Relaxed structures: Cu2ZnGeTe4

The amount of Co in strained Cu2ZnGeTe4 was varied, by putting it in place of one Cu atom (site 1 of 2) in cells of 32 and 16 atoms. In each cell the atoms and the lattice normal to the strained plane relaxed.

Cu2ZnGeTe4 (I-4), under +0.8% of biaxial strain in the (001) plane, relaxed in r2SCAN:
{"group": "I-4", "cell": {"a": 6.023, "c": 11.99}, "sites": [["Cu", "2a", 0, 0, 0], ["Cu", "2d", 0, 0.5, 0.75], ["Ge", "2b", 0, 0, 0.5], ["Te", "8g", 0.2394, 0.7488, 0.8738], ["Zn", "2c", 0, 0.5, 0.25]]}

Co substituting for Cu (site 1 of 2) in Cu2ZnGeTe4 (I-4), under +0.8% of biaxial strain in the (001) plane, 12.5% Co, spin-polarized, relaxed in PBEsol:
{"group": "I-4", "cell": {"a": 8.518, "c": 23.525}, "sites": [["Co", "2a", 0, 0, 0], ["Cu", "2b", 0, 0, 0.5], ["Cu", "2c", 0, 0.5, 0.25], ["Cu", "2d", 0, 0.5, 0.75], ["Cu", "8g", 0.2488, 0.2492, 0.8751], ["Ge", "4e", 0, 0, 0.2513], ["Ge", "4f", 0, 0.5, 0.0014], ["Te", "8g", 0.0057, 0.2598, 0.3146], ["Te", "8g", 0.0067, 0.756, 0.5633], ["Te", "8g", 0.0067, 0.2571, 0.813], ["Te", "8g", 0.0078, 0.7684, 0.0621], ["Zn", "8g", 0.2477, 0.7508, 0.8757]]}

Co substituting for Cu (site 1 of 2) in Cu2ZnGeTe4 (I-4), under +0.8% of biaxial strain in the (001) plane, 25% Co, spin-polarized, relaxed in PBEsol:
16
Lattice="-3.0116 3.0116 -5.8734 -3.0116 3.0116 5.8734 6.0232 6.0232 0" pbc="T T T"
Zn -0.024 3.012 -2.935
Cu -3.007 5.997 -2.937
Cu 3.007 6.049 -2.937
Zn 0.024 9.035 -2.935
Te -1.501 4.596 -1.466
Te 1.501 7.451 -1.466
Ge -3.012 3.012 0.04
Cu 0 6.023 0.027
Te -1.347 1.435 1.455
Te 1.427 4.522 1.507
Te -1.427 7.524 1.507
Te 1.347 10.611 1.455
Te -1.571 4.36 4.373
Te 1.571 7.686 4.373
Co -3.012 3.012 5.844
Ge 0 6.023 5.842

Co substituting for Cu (site 1 of 2) in Cu2ZnGeTe4 (I-4), under +0.8% of biaxial strain in the (001) plane, 25% Co, spin-polarized, relaxed in r2SCAN:
16
Lattice="-3.0116 3.0116 -6.0221 -3.0116 3.0116 6.0221 6.0232 6.0232 0" pbc="T T T"
Ge 0 6.023 -6.003
Zn -0.02 3.023 -3.009
Cu -3.009 6.005 -3.008
Cu 3.009 6.042 -3.008
Zn 0.02 9.023 -3.009
Te -1.506 4.591 -1.505
Te 1.506 7.456 -1.505
Ge -3.012 3.012 0.007
Cu 0 6.023 0.024
Te -1.407 1.479 1.509
Te 1.432 4.52 1.544
Te -1.432 7.526 1.544
Te 1.407 10.567 1.509
Te -1.513 4.442 4.487
Te 1.513 7.604 4.487
Co -3.012 3.012 5.934
